Relaxed structures: Al4SbAs3

The amount of Si in strained Al4SbAs3 was varied, by putting it in place of one Al atom in cells of 64, 32 and 16 atoms. In each cell the atoms and the lattice normal to the strained plane relaxed.

Si substituting for Al in Al4SbAs3 (P-42m), under +1.5% of biaxial strain in the (001) plane, 3.12% Si, relaxed in PBEsol:
64
Lattice="0 11.7822 -0.0041 -11.7822 0 0.0041 -5.8951 5.8871 11.3573" pbc="T T T"
Sb -10.293 1.489 1.426
Sb -4.418 1.464 1.418
As -1.468 4.413 1.417
As -7.327 4.455 1.381
Sb -4.434 7.348 1.411
Sb -10.318 7.364 1.418
As -7.37 10.314 1.417
As -1.479 10.303 1.415
Al -11.832 3 2.902
Al -5.918 3.006 2.892
Al -2.893 5.8 2.894
Al -8.777 5.864 2.892
Al -11.844 8.889 2.895
Al -5.982 8.889 2.894
Al -8.782 11.733 2.898
Al -2.893 11.72 2.891
As -13.27 7.355 4.244
As -4.427 10.294 4.24
As -7.355 13.269 4.247
As -10.295 4.427 4.251
As -4.417 4.413 4.274
As -7.369 7.365 4.274
As -10.313 10.309 4.251
As -13.256 13.252 4.251
Al -14.663 2.99 5.633
Al -8.778 3.004 5.618
Al -11.834 5.842 5.628
Al -5.95 5.833 5.632
Al -14.688 8.876 5.612
Al -8.793 8.902 5.629
Al -11.842 11.722 5.612
Al -5.941 11.73 5.624
As -13.248 4.405 7.113
As -7.367 4.415 7.104
Sb -10.314 7.383 7.117
Sb -4.423 7.36 7.102
As -13.264 10.3 7.08
As -7.377 10.316 7.109
Sb -4.399 13.25 7.113
Sb -10.312 13.252 7.08
Al -14.682 5.822 8.573
Al -8.784 5.838 8.575
Al -11.877 8.891 8.578
Al -5.96 8.883 8.569
Al -14.673 11.687 8.578
Al -8.793 11.749 8.577
Al -11.816 14.771 8.577
Al -5.944 14.781 8.571
As -13.266 7.349 9.938
As -7.374 7.367 9.942
As -16.215 10.299 9.938
As -7.363 13.252 9.937
As -16.197 16.19 9.942
As -10.312 16.201 9.937
As -10.355 10.334 9.968
As -13.23 13.209 9.968
Al -14.674 8.89 11.277
Al -8.788 8.886 11.317
Si -11.824 11.74 11.309
Al -5.952 11.72 11.298
Al -14.679 14.776 11.317
Al -8.783 14.781 11.278
Al -11.845 17.613 11.298
Al -5.944 17.621 11.3

Si substituting for Al in Al4SbAs3 (P-42m), under +1.5% of biaxial strain in the (001) plane, 6.25% Si, relaxed in PBEsol:
32
Lattice="-5.9015 -5.9015 5.6867 5.8806 5.8806 5.6444 -5.9015 5.8806 5.6655" pbc="T T T"
Al -2.891 -0.091 2.899
Al -0.047 3.001 2.899
As -1.454 1.439 4.277
As -4.417 4.41 4.265
Al -2.896 -2.896 5.594
Si -0.083 -0.083 5.59
Al -2.889 2.998 5.624
Al 2.985 2.985 5.563
Al 5.818 5.818 5.589
Sb 1.424 1.424 7.044
Sb -4.421 -4.421 7.099
As -7.363 -1.49 7.106
As -1.453 -1.453 7.062
Sb -4.428 1.471 7.096
As -1.49 4.419 7.085
As 4.392 4.392 7.058
Sb 1.471 7.354 7.075
Al -0.109 2.979 8.547
Al -8.803 -0.109 8.568
Al -2.89 -0.053 8.569
Al -5.992 2.99 8.565
Al -2.901 5.834 8.565
As -4.427 -1.476 9.918
As -7.397 1.45 9.908
As -1.491 1.464 9.931
As -4.463 4.426 9.942
As 1.45 4.385 9.887
As -1.476 7.355 9.897
Al -5.976 -0.077 11.28
Al -2.903 2.991 11.289
Al -0.077 5.806 11.259
Al -5.954 2.991 14.235

Si substituting for Al in Al4SbAs3 (P-42m), under +1.5% of biaxial strain in the (001) plane, 12.5% Si, relaxed in PBEsol:
16
Lattice="0.018 -5.8731 -5.6454 0.018 5.9091 -5.6818 5.9091 0.018 -5.6818" pbc="T T T"
Al 5.888 -2.835 -14.098
Al 3.056 -0.003 -14.098
As 4.467 1.512 -12.747
Al 3.052 -2.839 -11.394
Al 5.883 -0.008 -11.385
As 4.459 -1.432 -9.929
Sb 1.48 1.48 -9.939
As 4.458 4.458 -9.94
Al 5.826 -2.866 -8.446
Al 3.025 -0.065 -8.446
As 1.494 -1.442 -7.065
As 4.451 1.488 -7.099
As 1.488 4.451 -7.099
Si 5.825 -0.066 -5.766
Al 3.016 -2.875 -5.736
Sb 1.51 1.51 -4.248
